Relaxed structures: Ca3NAs

Films of Ca3NAs with (001) faces were cut to different thicknesses. Each has the bulk's composition, and bare surfaces. The in-plane lattice was held at the bulk's, and all atoms relaxed.

Ca3NAs (Pnma), relaxed in PBEsol (GPAW):
{"group": "Pnma", "cell": {"a": 6.659, "b": 9.46, "c": 6.659}, "sites": [["As", "4c", 0.0157, 0.25, 0.9981], ["Ca", "4c", 0.0051, 0.75, 0.5357], ["Ca", "8d", 0.2182, 0.5184, 0.2182], ["N", "4b", 0, 0, 0.5]]}

The (001) surface of Ca3NAs (Pnma), 6.7 Å film, relaxed in PBEsol (GPAW):
20
Lattice="6.6596 0 0 0 9.4604 0 0 0 19.2205" pbc="T T F"
Ca 2.031 0 6.819
Ca 2.031 4.73 6.819
N 0.181 0 7.991
Ca 6.568 2.365 8.014
N 0.181 4.73 7.991
Ca 6.568 7.095 8.013
As 3.139 2.365 8.102
As 3.139 7.095 8.102
Ca 4.729 0 9.194
Ca 4.729 4.73 9.194
Ca 1.4 0 10.026
Ca 1.4 4.73 10.026
As 6.469 2.365 11.119
As 6.469 7.095 11.119
N 3.511 0 11.229
Ca 3.238 2.365 11.207
N 3.511 4.73 11.229
Ca 3.238 7.095 11.207
Ca 5.361 0 12.402
Ca 5.361 4.73 12.402

The (001) surface of Ca3NAs (Pnma), 10.0 Å film, relaxed in PBEsol (GPAW):
30
Lattice="6.6596 0 0 0 9.4604 0 0 0 22.5474" pbc="T T F"
Ca 2.007 0 6.806
Ca 2.007 4.73 6.806
N 0.129 0.001 7.966
Ca 6.518 2.365 8.01
N 0.129 4.73 7.966
Ca 6.52 7.095 8.016
As 3.152 2.365 8.099
As 3.151 7.095 8.099
Ca 4.684 0 9.249
Ca 4.684 4.73 9.249
Ca 1.384 0.001 9.951
Ca 1.384 4.729 9.951
N 3.33 0 11.274
As 0.001 2.365 11.277
Ca 3.33 2.365 11.274
N 3.33 4.73 11.274
Ca 3.33 7.095 11.273
As 6.658 7.095 11.27
Ca 5.275 -0.001 12.596
Ca 5.275 4.731 12.596
Ca 1.976 0 13.298
Ca 1.976 4.73 13.298
As 3.509 2.365 14.448
As 3.508 7.095 14.449
Ca 0.139 2.365 14.531
Ca 0.142 7.095 14.537
N 6.531 -0.001 14.582
N 6.531 4.731 14.582
Ca 4.653 0 15.741
Ca 4.653 4.73 15.741

The (001) surface of Ca3NAs (Pnma), 13.3 Å film, relaxed in PBEsol (GPAW):
40
Lattice="6.6596 0 0 0 9.4604 0 0 0 25.8744" pbc="T T F"
Ca 2.042 0 6.805
Ca 2.042 4.73 6.805
N 0.154 0 7.951
Ca 6.52 2.365 7.983
N 0.154 4.73 7.951
Ca 6.52 7.095 7.981
As 3.165 2.365 8.12
As 3.165 7.095 8.12
Ca 4.729 0 9.285
Ca 4.729 4.731 9.285
Ca 1.409 -0.001 9.927
Ca 1.409 4.731 9.927
N 3.361 0 11.283
Ca 3.351 2.365 11.284
As 6.612 2.365 11.252
N 3.361 4.73 11.283
Ca 3.351 7.095 11.285
As 6.612 7.095 11.253
Ca 5.284 0 12.652
Ca 5.284 4.73 12.652
Ca 1.954 0 13.222
Ca 1.954 4.73 13.222
N 0.031 0 14.592
Ca 0.021 2.365 14.591
As 3.282 2.365 14.622
N 0.031 4.73 14.592
Ca 0.021 7.095 14.589
As 3.282 7.095 14.621
Ca 4.739 -0.001 15.947
Ca 4.739 4.731 15.947
Ca 1.399 0 16.589
Ca 1.399 4.731 16.589
As 6.495 2.365 17.755
As 6.495 7.095 17.754
N 3.484 0 17.924
Ca 3.191 2.365 17.891
N 3.484 4.73 17.924
Ca 3.19 7.095 17.894
Ca 5.372 0 19.069
Ca 5.372 4.73 19.069
